Relaxed structures: MgZn2O3

One point defect at a time was put into MgZn2O3: O vacancy (next to 2 Mg and 2 Zn); Mg vacancy; H interstitial. The perfect cell has 30 atoms. Its lattice was held, and the atoms relaxed.

A neutral O vacancy (next to 2 Mg and 2 Zn) in MgZn2O3 (I-4m2), 30-atom cell, relaxed in r2SCAN (VASP):
29
Lattice="-2.2039 6.5022 -2.2885 -0.7346 2.1674 6.8655 4.9517 6.5112 2.2885" pbc="T T T"
O -0.729 5.725 -1.072
Mg -2.174 6.512 0
Zn 0.63 4.853 0.179
O 1.367 6.478 1.133
O -1.506 8.016 1.072
O 2.812 9.396 1.151
Zn 1.247 3.032 2.11
Zn -0.077 7.263 2.238
Zn 2.823 5.787 2.275
Mg 4.226 8.634 2.253
Zn 1.328 10.118 2.271
O 2.102 4.332 3.405
O -0.77 5.804 3.427
O 3.544 7.246 3.439
O 0.64 8.674 3.433
O 2.077 11.574 3.426
Mg -0.71 2.175 4.554
Zn 0.689 5.066 4.577
Mg -2.179 6.511 4.6
Zn 2.064 7.946 4.594
Zn -0.787 9.359 4.627
Mg 3.462 10.887 4.612
Zn 0.617 12.294 4.59
O -0.02 3.593 5.727
O 1.365 6.508 5.749
O 2.803 9.422 5.715
O -0.119 10.86 5.732
O 1.365 13.753 5.721
Zn 1.307 10.109 6.866

A neutral Mg vacancy in MgZn2O3 (I-4m2), 30-atom cell, spin-polarized, relaxed in r2SCAN (VASP):
{"group": "I-4", "cell": {"a": 7.237, "c": 13.56}, "sites": [["Mg", "8g", 0.0999, 0.199, 0.249], ["O", "2b", 0, 0, 0.5], ["O", "4e", 0, 0, 0.1668], ["O", "8g", 0.0997, 0.7016, 0.0003], ["O", "8g", 0.1005, 0.6988, 0.3323], ["O", "8g", 0.1077, 0.7203, 0.6575], ["Zn", "4f", 0, 0.5, 0.0835], ["Zn", "8g", 0.0985, 0.2021, 0.9151], ["Zn", "8g", 0.1028, 0.2016, 0.584]]}

A neutral Mg vacancy in MgZn2O3 (I-4m2), 30-atom cell, spin-polarized, relaxed in PBEsol (VASP):
{"group": "I-4", "cell": {"a": 7.25, "c": 13.524}, "sites": [["Mg", "8g", 0.1011, 0.1986, 0.2492], ["O", "2b", 0, 0, 0.5], ["O", "4e", 0, 0, 0.1661], ["O", "8g", 0.0993, 0.7015, 0.0001], ["O", "8g", 0.1002, 0.6991, 0.3329], ["O", "8g", 0.1074, 0.7189, 0.6571], ["Zn", "4f", 0, 0.5, 0.0833], ["Zn", "8g", 0.0993, 0.2023, 0.915], ["Zn", "8g", 0.1018, 0.2017, 0.584]]}

A neutral H interstitial in MgZn2O3 (I-4m2), 30-atom cell, relaxed in r2SCAN (VASP):
31
Lattice="-2.2039 6.5022 -2.2885 -0.7346 2.1674 6.8655 4.9517 6.5112 2.2885" pbc="T T T"
O -0.782 5.764 -1.132
Zn 0.689 5.073 0.007
Mg -2.157 6.537 0.021
Mg -0.593 2.198 0.086
O 1.419 6.595 1.136
O -1.49 7.977 1.149
O 0.008 3.667 1.179
H 2.299 8.677 1.256
O 2.827 9.495 1.342
Zn 1.446 2.931 2.332
Mg -1.417 4.385 2.291
Zn 2.852 5.829 2.277
Zn -0.061 7.254 2.295
Zn 1.223 10.303 2.462
O 2.133 4.405 3.438
O 3.616 7.254 3.412
O 0.66 8.706 3.437
O -0.788 5.813 3.455
O 2.108 11.664 3.496
Zn 2.132 7.906 4.489
Zn -0.86 9.362 4.53
Mg -0.714 2.18 4.566
Zn 0.667 5.107 4.577
Mg -2.207 6.517 4.58
Zn 0.611 12.358 4.595
O 2.878 9.389 5.636
O -0.059 3.637 5.687
O 1.395 6.552 5.713
O -0.142 10.868 5.656
O 1.358 13.773 5.734
Zn 1.191 9.746 6.417

A neutral H interstitial in MgZn2O3 (I-4m2), 30-atom cell, relaxed in PBEsol (VASP):
31
Lattice="-2.2078 6.5135 -2.2925 -0.7359 2.1712 6.8775 4.9322 6.513 2.2925" pbc="T T T"
O -0.785 5.768 -1.133
Zn 0.691 5.099 0.011
Mg -2.163 6.55 0.019
Mg -0.584 2.211 0.088
O 1.419 6.634 1.14
O 0.021 3.689 1.18
O -1.492 7.994 1.151
H 2.273 8.621 1.289
O 2.787 9.468 1.348
Zn 1.444 2.936 2.342
Mg -1.415 4.396 2.292
Zn 2.839 5.835 2.279
Zn -0.076 7.265 2.303
Zn 1.212 10.304 2.459
O 2.127 4.413 3.443
O 3.592 7.263 3.415
O 0.642 8.717 3.445
O -0.789 5.825 3.464
O 2.082 11.672 3.499
Zn 2.113 7.918 4.495
Zn -0.877 9.369 4.534
Mg -0.717 2.183 4.578
Zn 0.668 5.12 4.583
Zn 0.591 12.373 4.596
O 2.858 9.398 5.642
O -0.055 3.648 5.692
O 1.383 6.567 5.724
O -0.167 10.886 5.658
O 1.331 13.782 5.746
Zn 1.171 9.768 6.407
Mg 2.712 13.023 6.891
